Relaxed structures from a DFT study of interstitial As in Bi2Te3 (R-3m)

They can include metastable forms and reference structures, such as a clean host or a free molecule. Learned potentials proposed many of the starting structures, and made any amorphous part.

A periodic cell (1 As, 38 Bi and 57 Te atoms, charge +2, atomic moments summing to 0.7 μB), relaxed in r2SCAN+rVV10:
96
Lattice="-4.3949 10.1496 -10.4599 -15.3822 3.8061 0 -4.3949 12.687 10.4599" pbc="T T T"
Te -4.4 10.143 -10.445
Bi -6.575 8.884 -8.359
Bi -17.59 12.685 -8.413
Bi -13.189 12.664 -8.402
Bi -8.789 12.712 -8.349
Te -4.378 7.6 -6.671
Te -15.388 11.421 -6.686
Te -10.992 11.433 -6.66
Te -6.573 11.44 -6.672
Te -17.565 15.24 -6.714
Te -13.192 15.223 -6.705
Te -8.814 15.268 -6.689
Te -11.004 6.319 -3.786
Te -6.585 6.329 -3.796
Te -17.573 10.144 -3.772
Te -13.201 10.16 -3.789
Te -8.79 10.151 -3.801
Te -4.384 10.152 -3.807
Te -15.41 13.988 -3.775
Te -10.995 13.993 -3.78
Te -6.584 13.974 -3.804
Te -17.553 17.789 -3.776
Te -8.778 17.76 -3.749
Te -13.196 17.84 -3.646
Bi -8.789 5.048 -2.109
Bi -4.389 5.095 -2.055
Bi -11.003 8.876 -2.101
Bi -6.591 8.876 -2.099
Bi -17.61 12.682 -2.074
Bi -13.215 12.722 -2.102
Bi -8.79 12.697 -2.099
Bi -19.764 16.513 -2.122
Bi -6.585 16.486 -2.052
Bi -13.192 5.066 -2.031
Bi -15.369 8.882 -2.046
Bi -15.453 16.483 -1.996
Bi -10.919 16.483 -1.998
Bi -8.724 20.249 -1.975
Bi -17.616 20.273 -1.982
Bi -13.175 20.296 -1.702
Te -8.787 7.571 -0.075
Te -11.018 11.442 -0.075
Te -6.56 11.443 -0.072
Te -10.979 3.804 0.007
Te -6.592 3.806 0.003
Te -2.203 3.806 -0.005
Te -13.179 7.615 -0.015
Te -4.396 7.611 -0.022
Te -15.384 11.422 -0.004
Te -17.588 15.232 -0.007
Te -13.189 15.227 0.013
Te -8.787 15.223 -0.015
Te -19.768 19.02 0.006
Te -21.968 22.831 0.003
Te -17.573 22.834 0.024
Te -15.414 19.007 0.074
Te -10.955 19.006 0.073
Te -13.186 22.877 0.076
Bi -8.801 10.156 1.701
Bi -10.971 6.269 1.986
Bi -6.629 6.293 2.002
Bi -15.374 6.35 2.032
Bi -13.246 10.197 1.976
Bi -4.356 10.178 1.979
Bi -11.055 13.965 1.997
Bi -6.524 13.966 1.999
Bi -17.601 10.181 2.053
Bi -15.387 13.962 2.051
Bi -17.592 17.741 2.121
Bi -8.759 17.727 2.101
Bi -13.183 17.752 2.098
Bi -19.745 21.57 2.073
Bi -15.381 21.573 2.101
Te -6.653 8.925 3.645
Te -8.779 12.611 3.645
Te -15.374 8.904 3.741
Te -10.922 8.926 3.66
Te -13.197 12.686 3.749
Te -17.601 12.7 3.759
Te -19.804 16.466 3.775
Te -15.389 16.472 3.804
Te -10.979 16.455 3.778
Te -6.565 16.463 3.776
Te -17.588 20.296 3.806
Te -13.184 20.296 3.802
As -8.777 10.143 5.23
Te -15.359 11.406 6.7
Te -17.585 15.2 6.72
Te -13.158 15.18 6.687
Te -8.783 15.223 6.705
Te -19.792 19.015 6.714
Te -10.927 11.374 6.814
Te -6.654 11.372 6.801
Bi -15.356 13.926 8.409
Bi -10.951 14 8.456
Bi -6.606 14.034 8.477

A periodic cell (1 As, 38 Bi and 57 Te atoms, charge -1), relaxed in r2SCAN+rVV10:
96
Lattice="-4.3949 10.1496 -10.4599 -15.3822 3.8061 0 -4.3949 12.687 10.4599" pbc="T T T"
Bi -8.851 12.581 -8.486
Bi -17.585 12.657 -8.439
Bi -13.191 12.697 -8.391
Te -6.602 11.378 -6.763
Te -8.839 15.062 -6.823
Te -4.392 7.604 -6.733
Te -15.386 11.411 -6.723
Te -10.982 11.378 -6.714
Te -17.577 15.187 -6.732
Te -13.193 15.247 -6.709
Te -8.779 17.684 -3.77
Te -13.215 17.753 -3.782
Te -10.987 6.373 -3.693
Te -6.575 6.368 -3.706
Te -17.575 10.182 -3.691
Te -13.191 10.167 -3.694
Te -8.787 10.162 -3.706
Te -4.409 10.183 -3.717
Te -15.391 13.957 -3.706
Te -11.041 13.958 -3.733
Te -6.63 14.012 -3.745
Te -17.583 17.815 -3.691
Te -19.655 21.601 -3.457
Bi -8.77 20.233 -2.08
Bi -13.136 20.292 -2.101
Bi -8.758 5.108 -2.026
Bi -4.361 5.082 -2.011
Bi -15.375 8.93 -1.962
Bi -10.975 8.902 -1.992
Bi -6.573 8.916 -2.001
Bi -17.577 12.727 -1.992
Bi -13.163 12.705 -2.006
Bi -8.78 12.703 -2.017
Bi -19.793 16.539 -2.049
Bi -15.361 16.5 -2.031
Bi -11.038 16.485 -2.029
Bi -6.632 16.495 -1.976
Bi -13.162 5.098 -1.949
Bi -17.472 20.295 -1.896
Te -2.2 3.612 -0.12
Te -6.662 11.474 -0.054
Te -17.627 15.3 -0.061
Te -8.78 22.728 -0.082
Te -13.172 22.751 -0.054
Te -6.6 3.786 -0.008
Te -8.792 7.62 0.018
Te -4.388 7.602 0.024
Te -13.181 7.655 0.032
Te -10.988 11.424 0.035
Te -8.876 15.244 -0.001
Te -13.168 15.255 -0.01
Te -19.785 19.038 0.027
Te -15.294 18.998 0.05
Te -10.942 19.044 -0.041
Te -21.979 22.827 0.023
Te -10.961 3.874 0.078
Te -15.442 11.452 0.053
Te -17.512 22.843 0.085
Bi -17.611 9.889 1.889
Bi -15.371 6.174 1.963
Bi -6.605 6.32 2.015
Bi -13.25 10.168 2.031
Bi -6.687 13.996 1.988
Bi -15.509 14.15 2.046
Bi -8.823 17.747 2.034
Bi -17.608 17.835 1.999
Bi -13.123 17.786 2.021
Bi -15.356 21.535 2.047
Bi -10.996 21.538 2.008
Bi -19.795 21.571 2.024
Bi -11 6.383 2.067
Bi -8.786 10.147 2.056
Bi -4.397 10.219 2.054
Bi -11.098 13.925 2.105
Te -15.372 8.646 3.61
Te -6.538 8.846 3.734
Te -11.001 8.929 3.744
Te -13.348 12.709 3.737
Te -8.807 12.678 3.745
Te -6.603 16.501 3.724
Te -19.866 16.603 3.661
Te -15.313 16.636 3.709
Te -17.578 20.315 3.737
As -17.654 13.918 3.84
Te -10.969 16.477 3.774
Te -13.124 20.287 3.754
Te -17.166 11.462 4.296
Te -6.549 11.328 6.636
Te -10.996 11.414 6.735
Te -8.784 15.23 6.708
Te -13.184 15.233 6.782
Te -17.482 15.26 6.848
Te -19.731 19.061 6.764
Bi -6.546 13.902 8.343
Bi -10.934 13.96 8.421
Bi -15.306 14.015 8.608

A periodic cell (38 Bi and 57 Te atoms), relaxed in r2SCAN+rVV10:
95
Lattice="-4.3949 10.1496 -10.4599 -15.3822 3.8061 0 -4.3949 12.687 10.4599" pbc="T T T"
Bi -8.81 12.654 -8.453
Bi -17.593 12.67 -8.449
Bi -13.201 12.669 -8.431
Te -6.597 11.382 -6.752
Te -8.796 15.184 -6.751
Te -4.396 7.594 -6.747
Te -15.389 11.405 -6.739
Te -10.984 11.39 -6.745
Te -17.586 15.202 -6.743
Te -13.191 15.204 -6.736
Te -10.983 6.356 -3.722
Te -6.589 6.355 -3.727
Te -17.579 10.157 -3.725
Te -13.18 10.15 -3.725
Te -8.791 10.157 -3.722
Te -4.396 10.158 -3.724
Te -10.987 13.944 -3.727
Te -15.386 13.958 -3.724
Te -6.595 13.953 -3.726
Te -17.583 17.772 -3.721
Te -13.19 17.753 -3.732
Te -8.784 17.757 -3.728
Bi -13.166 5.071 -2.024
Bi -8.77 5.087 -2.033
Bi -4.379 5.08 -2.028
Bi -15.368 8.887 -2.026
Bi -10.975 8.888 -2.019
Bi -6.582 8.893 -2.026
Bi -17.571 12.697 -2.023
Bi -13.171 12.688 -2.028
Bi -8.775 12.687 -2.017
Bi -19.766 16.502 -2.026
Bi -15.374 16.496 -2.026
Bi -10.98 16.49 -2.037
Bi -6.589 16.492 -2.022
Bi -17.563 20.308 -2.015
Bi -13.161 20.297 -2.042
Bi -8.774 20.294 -2.034
Te -10.983 3.797 0.002
Te -6.595 3.791 -0.004
Te -2.197 3.785 -0.015
Te -13.186 7.604 -0.003
Te -8.789 7.605 0
Te -4.403 7.601 -0.008
Te -15.389 11.406 -0.008
Te -10.993 11.416 0.003
Te -6.6 11.412 0
Te -17.584 15.217 0.001
Te -13.192 15.212 -0.002
Te -8.797 15.212 -0.001
Te -19.78 19.028 0.005
Te -15.379 19.022 -0.006
Te -10.989 19.011 -0.013
Te -21.975 22.828 -0.011
Te -17.571 22.827 0.005
Te -13.176 22.821 -0.018
Bi -15.401 6.311 2.018
Bi -11.004 6.319 2.018
Bi -6.609 6.319 2.016
Bi -17.6 10.124 2.007
Bi -13.21 10.131 2.018
Bi -8.82 10.132 2.025
Bi -4.421 10.134 2.021
Bi -15.412 13.943 2.017
Bi -11.018 13.937 2.035
Bi -6.619 13.943 2.022
Bi -13.196 17.739 2.019
Bi -8.807 17.747 2.012
Bi -17.599 17.752 2.018
Bi -15.392 21.546 2.01
Bi -11.001 21.532 2.009
Bi -19.793 21.557 2.015
Te -15.391 8.847 3.707
Te -11.002 8.861 3.721
Te -6.606 8.856 3.712
Te -17.593 12.667 3.716
Te -13.197 12.669 3.715
Te -8.801 12.667 3.725
Te -19.78 16.477 3.721
Te -15.389 16.476 3.719
Te -10.988 16.48 3.719
Te -6.598 16.48 3.714
Te -17.584 20.287 3.714
Te -13.182 20.276 3.716
Te -15.389 11.42 6.729
Te -10.982 11.418 6.728
Te -6.584 11.404 6.73
Te -17.58 15.217 6.73
Te -13.176 15.23 6.737
Te -8.779 15.223 6.728
Te -19.76 19.034 6.725
Bi -15.36 13.955 8.424
Bi -10.956 13.956 8.424
Bi -6.557 13.958 8.418
Te -4.392 12.67 10.442

A periodic cell (1 As, 20 Bi and 30 Te atoms, charge -1), relaxed in r2SCAN+rVV10:
51
Lattice="-10.9873 3.8061 0 -2.1975 6.3435 -10.4599 -2.1975 -8.8809 -10.4599" pbc="T T T"
Bi -13.131 -0.16 -18.921
Bi -8.799 -0.038 -18.892
Te -13.217 2.342 -17.274
Te -10.965 -1.363 -17.121
Te -6.602 -1.304 -17.145
Te -4.399 -2.494 -14.353
Te -11.014 1.319 -14.376
Te -13.161 -2.539 -14.299
Te -8.779 -2.51 -14.34
Te -6.57 1.306 -14.261
Te -8.688 5.047 -14.266
Te -13.124 5.144 -14.221
Bi -10.964 -3.824 -12.583
Bi -6.596 -3.791 -12.591
Bi -13.182 0.015 -12.609
Bi -8.84 0.028 -12.617
Bi -4.355 -0.012 -12.55
Bi -10.968 3.796 -12.563
Bi -6.571 3.754 -12.438
Bi -13.054 7.61 -12.412
Te -11.047 -1.323 -10.611
Te -6.708 -1.218 -10.618
Te -8.775 -5.113 -10.523
Te -4.419 -5.005 -10.475
Te -13.181 2.488 -10.525
Te -8.834 2.5 -10.477
Te -4.296 2.514 -10.467
Te -10.881 6.226 -10.476
Te -13.122 10.044 -10.518
Te -6.545 6.323 -10.441
Bi -2.239 -6.492 -8.557
Bi -4.563 -2.488 -8.608
Bi -8.843 -2.599 -8.531
Bi -6.587 1.294 -8.503
Bi -2.12 1.157 -8.407
Bi -8.744 4.98 -8.365
Bi -4.361 5.02 -8.42
Bi -11.082 1.012 -8.264
Te -6.695 -3.833 -6.759
Te -8.648 -0.073 -6.757
Te -4.481 0.043 -6.765
Te -2.166 3.69 -6.689
As -12.134 -1.06 -6.649
Te -10.9 3.718 -6.635
Te -6.537 3.717 -6.649
Te -2.768 -2.836 -6.334
Te -8.7 2.494 -3.85
Te -4.305 2.526 -3.804
Te -2.086 -1.183 -3.605
Bi -6.529 1.216 -2.101
Bi -2.131 1.295 -1.963

A periodic cell (1 As, 20 Bi and 30 Te atoms, charge -1), relaxed in r2SCAN+rVV10:
51
Lattice="-10.9873 3.8061 0 -2.1975 6.3435 -10.4599 -2.1975 -8.8809 -10.4599" pbc="T T T"
Te -15.366 1.3 -20.852
Bi -8.762 -0.055 -18.916
Bi -13.18 -0.054 -18.8
Te -10.966 -1.317 -17.075
Te -6.615 -1.247 -17.051
Te -13.227 2.613 -17.023
Te -11.067 1.036 -14.434
Te -4.408 -2.427 -14.286
Te -13.337 5.281 -14.324
Te -13.179 -2.537 -14.214
Te -8.777 -2.451 -14.223
Te -6.662 1.472 -14.228
Bi -11.044 3.732 -13.073
As -8.661 5.346 -12.722
Bi -6.569 -3.704 -12.491
Bi -13.231 0.027 -12.518
Bi -8.827 0.083 -12.512
Bi -4.433 0.071 -12.539
Bi -10.991 -3.711 -12.436
Bi -13.127 7.662 -12.403
Bi -6.396 3.813 -12.295
Te -13.175 2.635 -10.607
Te -4.407 -5.075 -10.475
Te -11.054 -1.191 -10.456
Te -6.646 -1.198 -10.488
Te -8.787 2.533 -10.389
Te -8.792 -4.845 -10.274
Te -4.257 2.511 -10.273
Te -6.524 6.32 -10.301
Te -10.913 6.496 -10.296
Bi -4.371 -2.457 -8.52
Bi -8.866 -2.47 -8.362
Bi -6.663 1.302 -8.384
Bi -11.002 1.364 -8.415
Bi -2.198 -6.294 -8.322
Bi -2.129 1.263 -8.314
Bi -8.77 5.065 -8.328
Bi -4.364 5.069 -8.304
Te -6.62 -3.91 -6.835
Te -2.296 -3.744 -6.697
Te -4.4 -0.063 -6.665
Te -8.925 0.135 -6.638
Te -10.955 3.778 -6.55
Te -6.572 3.769 -6.574
Te -2.158 3.731 -6.549
Te -6.854 -1.716 -4.697
Te -4.314 2.618 -3.795
Te -2.135 -1.228 -3.724
Te -8.711 2.599 -3.702
Bi -2.178 1.286 -1.998
Bi -6.497 1.691 -1.862

A periodic cell (1 As, 20 Bi and 30 Te atoms, charge +1), relaxed in r2SCAN+rVV10:
51
Lattice="-10.9873 3.8061 0 -2.1975 6.3435 -10.4599 -2.1975 -8.8809 -10.4599" pbc="T T T"
Te -4.384 -2.504 -20.853
Bi -8.899 -0.099 -18.917
Bi -13.178 -0.034 -18.861
Te -11.021 -1.354 -17.107
Te -6.68 -1.329 -17.129
Te -13.25 2.512 -17.13
Te -13.145 -2.45 -14.28
Te -8.8 -2.503 -14.284
Te -4.395 -2.449 -14.309
Te -6.633 1.225 -14.304
Te -11.002 1.32 -14.299
Te -13.156 5.158 -14.255
Bi -6.591 -3.763 -12.578
Bi -10.99 -3.77 -12.522
Bi -8.881 0.004 -12.526
Bi -4.389 0.046 -12.522
Bi -13.215 0.058 -12.544
Bi -10.98 3.791 -12.549
Bi -13.078 7.632 -12.474
Bi -6.493 3.898 -12.354
Te -8.799 -5.101 -10.53
Te -11.066 -1.253 -10.499
Te -6.624 -1.256 -10.461
Te -4.356 2.526 -10.457
Te -13.177 2.576 -10.469
Te -6.552 6.294 -10.492
Te -4.431 -5.027 -10.437
Te -8.788 2.498 -10.45
Te -10.907 6.332 -10.428
Bi -4.496 -2.633 -8.576
Bi -8.895 -2.559 -8.452
Bi -2.28 -6.439 -8.43
Bi -6.591 1.221 -8.399
Bi -10.981 1.293 -8.378
Bi -2.104 1.265 -8.401
Bi -8.754 5.021 -8.384
Bi -4.395 5.031 -8.348
Te -6.678 -3.937 -6.826
Te -8.813 -0.079 -6.672
Te -2.226 -3.865 -6.62
Te -4.341 0.052 -6.611
Te -6.589 3.721 -6.617
Te -10.964 3.761 -6.626
Te -2.185 3.772 -6.642
As -4.359 -2.543 -5.257
Te -6.54 -1.216 -3.841
Te -8.724 2.566 -3.795
Te -4.305 2.601 -3.797
Te -2.115 -1.137 -3.641
Bi -6.511 1.356 -2.042
Bi -2.083 1.372 -2.007

A periodic cell (1 As, 20 Bi and 30 Te atoms, charge +1), relaxed in r2SCAN+rVV10:
51
Lattice="-10.9873 3.8061 0 -2.1975 6.3435 -10.4599 -2.1975 -8.8809 -10.4599" pbc="T T T"
Bi -8.758 -0.013 -18.792
Bi -13.188 -0.025 -18.709
Te -11.01 -1.32 -17.06
Te -6.581 -1.327 -17.103
Te -8.8 2.485 -17.067
Te -13.2 2.501 -16.931
Te -13.382 -2.332 -14.402
Te -4.428 -2.479 -14.251
Te -8.719 -2.431 -14.262
Te -6.562 1.315 -14.254
Te -13.206 5.038 -14.272
Te -8.78 5.055 -14.291
Te -10.967 1.323 -14.24
Bi -11.118 -3.904 -13.153
Bi -13.235 7.573 -12.618
Bi -6.607 -3.798 -12.488
Bi -4.428 -0.007 -12.488
Bi -13.231 0.086 -12.522
Bi -8.772 0.078 -12.498
Bi -11.003 3.844 -12.489
Bi -6.607 3.842 -12.512
Te -2.31 6.27 -10.563
Te -8.637 -5.283 -10.492
Te -4.412 2.542 -10.465
Te -11.028 6.393 -10.46
Te -6.642 6.367 -10.495
Te -4.377 -5.093 -10.424
Te -6.635 -1.313 -10.42
Te -2.193 -1.27 -10.425
Te -11.008 -0.938 -10.412
Te -8.806 2.579 -10.437
As -10.898 -3.663 -10.337
Bi -4.448 5.065 -8.453
Bi -4.417 -2.528 -8.406
Bi -6.597 1.272 -8.41
Bi -2.222 1.282 -8.416
Bi -8.83 5.083 -8.424
Bi -10.966 1.348 -8.271
Bi -2.189 -6.274 -8.218
Bi -8.806 -2.508 -8.225
Te -4.431 -0.025 -6.661
Te -6.64 3.771 -6.686
Te -2.297 3.787 -6.674
Te -2.24 -3.788 -6.566
Te -11.04 3.854 -6.583
Te -8.779 -0.026 -6.546
Te -8.807 2.265 -4.115
Te -2.226 -1.203 -3.836
Te -4.442 2.608 -3.845
Bi -6.644 1.232 -2.161
Bi -2.275 1.317 -2.104

A periodic cell (1 As, 20 Bi and 30 Te atoms, atomic moments summing to 0.6 μB), relaxed in r2SCAN+rVV10:
51
Lattice="-10.9873 3.8061 0 -2.1975 6.3435 -10.4599 -2.1975 -8.8809 -10.4599" pbc="T T T"
Bi -8.836 0.012 -18.88
Bi -13.22 0.006 -18.843
Te -11.05 -1.326 -17.175
Te -6.587 -1.25 -17.198
Te -8.797 2.482 -17.064
Te -13.168 2.49 -17.047
Te -7.925 -3.243 -14.83
Te -6.586 1.275 -14.252
Te -13.18 5.156 -14.268
Te -13.317 -2.478 -14.174
Te -4.269 -2.519 -14.174
As -9.889 -1.747 -14.203
Te -10.96 1.39 -14.153
Bi -11.089 -3.71 -12.49
Bi -4.384 0.03 -12.502
Bi -6.629 3.816 -12.525
Bi -11.017 3.915 -12.485
Bi -13.223 7.677 -12.537
Bi -13.137 0.052 -12.398
Bi -8.79 0.079 -12.391
Bi -6.426 -3.836 -12.334
Te -6.563 -1.328 -10.458
Te -4.428 2.546 -10.475
Te -11.071 6.409 -10.452
Te -4.304 -5.121 -10.357
Te -8.823 -5.027 -10.45
Te -10.925 -1.215 -10.35
Te -2.202 -1.237 -10.409
Te -8.832 2.599 -10.424
Te -6.673 6.335 -10.447
Te -2.243 6.325 -10.409
Bi -6.664 1.217 -8.476
Bi -8.894 5.053 -8.488
Bi -4.446 5.062 -8.455
Bi -2.255 1.29 -8.356
Bi -2.119 -6.32 -8.341
Bi -4.394 -2.554 -8.35
Bi -8.784 -2.547 -8.327
Bi -11.005 1.294 -8.343
Te -6.72 3.678 -6.79
Te -4.475 -0.014 -6.652
Te -2.209 -3.837 -6.595
Te -8.813 -0.016 -6.616
Te -11.063 3.827 -6.608
Te -2.288 3.81 -6.639
Te -6.608 -1.187 -3.792
Te -2.235 -1.216 -3.821
Te -8.803 2.666 -3.792
Te -4.356 2.519 -3.709
Bi -2.243 1.229 -1.996
Bi -6.646 1.325 -2.028

A periodic cell (1 As, 20 Bi and 30 Te atoms, atomic moments summing to 0.6 μB), relaxed in r2SCAN+rVV10:
51
Lattice="-10.9873 3.8061 0 -2.1975 6.3435 -10.4599 -2.1975 -8.8809 -10.4599" pbc="T T T"
Bi -13.14 0.002 -18.887
Bi -8.755 -0.02 -18.863
Te -10.978 -1.334 -17.109
Te -6.581 -1.308 -17.1
Te -13.179 2.503 -17.115
Te -8.733 -2.529 -14.304
Te -4.334 -2.483 -14.277
Te -10.972 1.322 -14.298
Te -6.594 1.321 -14.312
Te -13.187 5.16 -14.29
Te -13.091 -2.465 -14.21
Bi -6.545 -3.786 -12.558
Bi -8.784 0.011 -12.567
Bi -4.396 0.043 -12.551
Bi -10.977 3.847 -12.578
Bi -6.619 3.788 -12.555
Bi -10.899 -3.795 -12.467
Bi -13.129 0.068 -12.489
Bi -13.159 7.578 -12.427
Te -8.716 -5.082 -10.457
Te -4.366 -5.067 -10.462
Te -10.985 -1.284 -10.488
Te -6.607 -1.267 -10.512
Te -2.235 -1.212 -10.463
Te -8.866 2.522 -10.544
Te -4.526 2.591 -10.542
Te -6.542 6.37 -10.46
Te -13.127 -5.053 -10.444
Te -10.946 6.309 -10.41
Bi -11.016 1.145 -8.564
Bi -6.675 1.252 -8.489
Bi -2.321 1.315 -8.46
Bi -2.19 -6.36 -8.385
Bi -8.763 -2.585 -8.419
Bi -4.417 -2.54 -8.44
Bi -8.677 5.093 -8.432
Bi -4.375 5.111 -8.435
Te -6.606 -3.847 -6.66
Te -2.236 -3.806 -6.685
Te -8.845 -0.072 -6.736
Te -4.552 -0.001 -6.748
Te -6.509 3.751 -6.701
Te -2.231 3.885 -6.724
Te -10.294 3.294 -6.527
As -1.374 0.866 -5.907
Te -6.616 -1.194 -3.843
Te -4.324 2.554 -3.79
Te -2.142 -1.275 -3.716
Te -8.691 2.549 -3.62
Bi -6.524 1.247 -2.004
Bi -2.133 1.313 -2.026

A periodic cell (1 As, 20 Bi and 30 Te atoms, charge +3), relaxed in HSE06:
51
Lattice="-10.9873 3.8061 0 -2.1975 6.3435 -10.4599 -2.1975 -8.8809 -10.4599" pbc="T T T"
Bi -8.772 -0.088 -18.857
Bi -13.157 -0.022 -18.88
Te -13.226 2.51 -17.18
Te -10.987 -1.299 -17.112
Te -6.622 -1.342 -17.109
Te -13.177 -2.505 -14.274
Te -8.812 -2.471 -14.276
Te -4.376 -2.449 -14.284
Te -10.983 1.296 -14.317
Te -13.13 5.099 -14.267
Te -6.607 1.361 -14.1
Bi -6.598 -3.749 -12.603
Bi -13.221 0.026 -12.613
Bi -10.947 3.768 -12.613
Bi -11.008 -3.783 -12.503
Bi -8.923 -0.017 -12.515
Bi -4.314 0.021 -12.468
Bi -13.085 7.523 -12.496
Bi -6.549 3.833 -12.187
Te -8.782 -5.052 -10.473
Te -4.405 -5.115 -10.547
Te -6.627 -1.239 -10.511
Te -13.133 2.555 -10.526
Te -10.939 6.348 -10.492
Te -11.031 -1.271 -10.432
Te -8.836 2.522 -10.399
Te -4.355 2.509 -10.415
Te -2.199 6.322 -10.45
Te -6.575 6.386 -10.379
Bi -4.433 -2.556 -8.745
Bi -2.259 -6.528 -8.503
Bi -6.664 1.25 -8.457
Bi -8.886 -2.449 -8.434
Bi -2.065 1.287 -8.411
Bi -11.015 1.318 -8.313
Bi -4.385 5.016 -8.321
Bi -8.748 5.053 -8.315
Te -6.523 -3.773 -6.755
Te -4.375 -0.093 -6.823
Te -2.32 -3.894 -6.738
Te -8.838 -0.022 -6.661
Te -6.606 3.72 -6.642
Te -2.171 3.74 -6.649
Te -10.984 3.786 -6.607
As -4.379 -2.55 -5.239
Te -4.36 2.609 -3.816
Te -2.257 -1.301 -3.712
Te -6.464 -1.179 -3.727
Te -8.744 2.567 -3.745
Bi -2.209 1.362 -2.068
Bi -6.529 1.444 -1.967

A periodic cell (1 As, 20 Bi and 30 Te atoms, charge +2, net moment 1 μB), relaxed in HSE06:
51
Lattice="-10.9873 3.8061 0 -2.1975 6.3435 -10.4599 -2.1975 -8.8809 -10.4599" pbc="T T T"
Te -4.392 -2.537 -20.889
Bi -8.828 -0.063 -18.875
Bi -13.166 -0.032 -18.876
Te -13.236 2.508 -17.171
Te -10.999 -1.32 -17.127
Te -6.646 -1.325 -17.128
Te -13.166 -2.484 -14.261
Te -8.806 -2.485 -14.271
Te -4.387 -2.449 -14.285
Te -10.997 1.305 -14.301
Te -13.144 5.126 -14.255
Te -6.612 1.32 -14.168
Bi -6.592 -3.759 -12.596
Bi -13.219 0.035 -12.574
Bi -10.963 3.776 -12.595
Bi -11.002 -3.773 -12.509
Bi -8.907 -0.012 -12.519
Bi -4.346 0.035 -12.494
Bi -13.086 7.582 -12.488
Bi -6.532 3.861 -12.226
Te -8.788 -5.074 -10.496
Te -4.413 -5.072 -10.501
Te -11.052 -1.26 -10.477
Te -6.63 -1.245 -10.499
Te -13.147 2.568 -10.504
Te -8.821 2.508 -10.421
Te -4.352 2.516 -10.425
Te -10.918 6.337 -10.449
Te -6.567 6.344 -10.425
Bi -4.45 -2.587 -8.702
Bi -2.262 -6.493 -8.477
Bi -8.883 -2.508 -8.439
Bi -6.635 1.235 -8.43
Bi -2.078 1.28 -8.407
Bi -8.749 5.043 -8.353
Bi -11.003 1.308 -8.332
Bi -4.39 5.028 -8.329
Te -6.598 -3.834 -6.81
Te -4.369 -0.051 -6.756
Te -2.302 -3.876 -6.706
Te -8.826 -0.05 -6.672
Te -2.178 3.755 -6.655
Te -6.594 3.72 -6.641
Te -10.971 3.774 -6.625
As -4.378 -2.545 -5.237
Te -6.481 -1.199 -3.76
Te -8.734 2.568 -3.755
Te -4.335 2.595 -3.798
Te -2.186 -1.238 -3.657
Bi -2.151 1.337 -2.05
Bi -6.524 1.412 -1.993

A periodic cell (1 As, 20 Bi and 30 Te atoms, charge +1), relaxed in HSE06:
51
Lattice="-10.9873 3.8061 0 -2.1975 6.3435 -10.4599 -2.1975 -8.8809 -10.4599" pbc="T T T"
Bi -8.812 -0.083 -18.923
Bi -13.167 -0.008 -18.869
Te -11.02 -1.335 -17.163
Te -6.637 -1.33 -17.16
Te -8.907 2.365 -17.237
Te -13.233 2.469 -17.147
Te -8.838 4.397 -14.514
Te -8.764 -2.479 -14.255
Te -4.374 -2.454 -14.272
Te -6.585 1.291 -14.259
Te -13.199 5.128 -14.264
Te -13.147 -2.501 -14.244
Te -11.033 1.268 -14.235
Bi -10.975 -3.724 -12.487
Bi -6.543 -3.651 -12.508
Bi -13.227 0.016 -12.529
Bi -8.81 0.016 -12.53
Bi -4.414 0.047 -12.532
Bi -11.133 3.756 -12.482
Bi -6.555 3.775 -12.498
Bi -13.15 7.642 -12.548
Te -8.777 -5.03 -10.46
Te -11.037 -1.271 -10.506
Te -2.257 -1.295 -10.451
Te -8.819 2.531 -10.478
Te -4.384 2.54 -10.482
Te -10.977 6.33 -10.498
Te -6.568 6.284 -10.523
Te -4.42 -5.061 -10.429
Te -6.616 -1.224 -10.441
Bi -8.883 -2.624 -8.492
Bi -6.633 1.251 -8.495
Bi -2.228 -6.38 -8.41
Bi -4.483 -2.649 -8.399
Bi -11.037 1.25 -8.407
Bi -2.112 1.332 -8.435
Bi -8.767 5.036 -8.425
Bi -4.387 5.049 -8.417
Te -8.811 -0.104 -6.766
Te -2.252 -3.865 -6.692
Te -10.994 3.752 -6.708
Te -6.602 3.771 -6.702
Te -2.185 3.785 -6.695
Te -4.468 -0.041 -6.644
As -6.588 0.558 -4.694
Te -2.178 -1.222 -3.797
Te -8.757 2.624 -3.797
Te -4.254 2.764 -3.748
Bi -2.131 1.267 -2.071
Bi -6.374 1.499 -2.027
Te -10.976 3.809 -0.025

A periodic cell (1 As, 20 Bi and 30 Te atoms, net moment 1 μB), relaxed in HSE06:
51
Lattice="-10.9873 3.8061 0 -2.1975 6.3435 -10.4599 -2.1975 -8.8809 -10.4599" pbc="T T T"
Te -4.441 -2.507 -20.897
Bi -13.224 -0.018 -18.896
Bi -8.876 0.065 -18.922
Te -11.028 -1.277 -17.156
Te -13.223 2.501 -17.155
Te -6.658 -0.479 -16.883
As -6.492 -3.004 -16.436
Te -13.191 -2.486 -14.277
Te -10.969 1.338 -14.275
Te -13.152 5.167 -14.255
Te -4.393 -2.45 -14.232
Te -8.803 -2.438 -14.224
Te -6.552 1.445 -14.135
Bi -11.048 -3.768 -12.556
Bi -10.975 3.849 -12.556
Bi -6.583 -3.751 -12.488
Bi -13.19 0.056 -12.548
Bi -8.797 0.073 -12.526
Bi -4.333 0.082 -12.48
Bi -13.194 7.664 -12.509
Bi -6.573 3.883 -12.439
Te -4.402 -5.051 -10.491
Te -8.837 -5.042 -10.489
Te -6.607 -1.288 -10.51
Te -11 -1.22 -10.47
Te -4.387 2.44 -10.53
Te -13.158 2.498 -10.509
Te -8.795 2.58 -10.465
Te -10.991 6.351 -10.478
Te -6.616 6.428 -10.421
Bi -4.469 4.875 -8.533
Bi -2.154 -6.271 -8.425
Bi -8.825 -2.55 -8.438
Bi -4.405 -2.53 -8.449
Bi -6.645 1.183 -8.44
Bi -2.174 1.157 -8.449
Bi -10.965 1.28 -8.413
Bi -8.815 5.069 -8.427
Te -2.224 3.638 -6.791
Te -6.655 3.654 -6.759
Te -6.647 -3.774 -6.72
Te -2.188 -3.766 -6.717
Te -8.825 -0.057 -6.691
Te -4.424 -0.047 -6.713
Te -11.002 3.767 -6.679
Te -6.547 -1.2 -3.766
Te -2.184 -1.21 -3.767
Te -8.792 2.601 -3.784
Te -4.398 2.593 -3.797
Bi -6.598 1.315 -2.068
Bi -2.218 1.326 -2.087
